Relaxed structures: PbFe2SnO6

In PbFe2SnO6 at 6 GPa, every Sn atom was replaced by Zr or Hf. Each began in the structure of PbFe2SnO6, and the atoms and the lattice relaxed at 6 GPa within its symmetry.

PbFe2SnO6 (P4/mmm), at 6 GPa, spin-polarized, relaxed in PBEsol (VASP):
{"group": "P4/mmm", "cell": {"a": 3.764, "c": 7.517}, "sites": [["Fe", "2h", 0.5, 0.5, 0.2479], ["O", "1c", 0.5, 0.5, 0], ["O", "1d", 0.5, 0.5, 0.5], ["O", "4i", 0, 0.5, 0.2389], ["Pb", "1b", 0, 0, 0.5], ["Sn", "1a", 0, 0, 0]]}

PbFe2ZrO6 (P4/mmm), at 6 GPa, spin-polarized, relaxed in PBEsol (VASP):
{"group": "P4/mmm", "cell": {"a": 3.669, "c": 7.464}, "sites": [["Fe", "2h", 0.5, 0.5, 0.249], ["O", "1c", 0.5, 0.5, 0], ["O", "1d", 0.5, 0.5, 0.5], ["O", "4i", 0, 0.5, 0.2051], ["Pb", "1b", 0, 0, 0.5], ["Zr", "1a", 0, 0, 0]]}

PbFe2HfO6 (P4/mmm), at 6 GPa, spin-polarized, relaxed in PBEsol (VASP):
{"group": "P4/mmm", "cell": {"a": 3.658, "c": 7.453}, "sites": [["Fe", "2h", 0.5, 0.5, 0.2486], ["Hf", "1a", 0, 0, 0], ["O", "1c", 0.5, 0.5, 0], ["O", "1d", 0.5, 0.5, 0.5], ["O", "4i", 0, 0.5, 0.2012], ["Pb", "1b", 0, 0, 0.5]]}
